Relaxed structures: HfZn2

In HfZn2, one Hf atom in 8 was replaced by Mn or Zr. All runs used one cell of 24 atoms, in which the atoms and the lattice relaxed.

Mn substituting for Hf in HfZn2 (Fd-3m), 1 in 8, relaxed in PBEsol (VASP):
{"group": "P-43m", "cell": {"a": 7.167}, "sites": [["Hf", "3c", 0, 0.5, 0.5], ["Hf", "4e", 0.2369, 0.2369, 0.7631], ["Mn", "1a", 0, 0, 0], ["Zn", "4e", 0.3755, 0.3755, 0.3755], ["Zn", "12i", 0.1248, 0.1248, 0.3728]]}
